FeIr2Sn3 (Cmmm)

This crystal was built from FeCo2Sn3 (Cmmm; itself made from CoSn by substitution) by replacing Co by Ir.

Method
Structure relaxed by PBEsol in the program GPAW. Also run on that structure: r2SCAN (VASP) and all-electron LDA (FLEUR). Relaxed separately: the machine-learned potential MACE-MPA-0.

Computing times, on virtual CPUs of a shared server
Method | k-points | One run
PBEsol (GPAW) | 8×8×9 | 3.9 min on 8 CPUs
LDA (FLEUR) | 8×8×9 | not given
r2SCAN (VASP) | 8×8×9 | not given
MACE-MPA-0 | n/a | under 1 s on 1 CPU
One run is the wall time to compute the 6-atom cell from scratch, at fixed geometry with those k-points, plus any analysis of its bands, orbitals and charges, which differs between methods.

A machine-learned potential finds that this structure, once disturbed, distorts and gains at least 9 meV per atom. The density of states is a broadened average over interpolated bands, and can be 20% or more from the value at the Fermi level itself. The spins were started parallel, and another order may lie lower.

Properties
Property | Method and value
Formation energy (eV/atom) | PBEsol gives −0.123, MACE-MPA-0 gives −0.132
Spin moment per atom (μB) | PBEsol gives 0.29, r2SCAN gives 0.39, LDA gives 0.26
Volume per atom (Å³) | PBEsol gives 18.83, MACE-MPA-0 gives 19.35
Bulk modulus (GPa) | MACE-MPA-0 gives 137
Density of states at E_F (states/eV per atom) | PBEsol gives 0.85, r2SCAN gives 0.55, LDA gives 0.94
Highest phonon at Γ (cm⁻¹) | MACE-MPA-0 gives 228

It has no band gap in PBEsol, and the states at the Fermi level are mainly Fe d and Ir d.

Stability
At 0 K, local-orbital PBE in the program SIESTA finds no imaginary vibration at the zone centre.

Structure
data_FeIr2Sn3
_symmetry_space_group_name_H-M 'Cmmm'
_symmetry_Int_Tables_number 65
_cell_length_a 5.601
_cell_length_b 9.226
_cell_length_c 4.372
_cell_angle_alpha 90
_cell_angle_beta 90
_cell_angle_gamma 90
loop_
_atom_site_label
_atom_site_fract_x
_atom_site_fract_y
_atom_site_fract_z
Fe1 0 0.5 0
Ir1 0.25 0.25 0
Sn1 0 0.3376 0.5
Sn2 0 0 0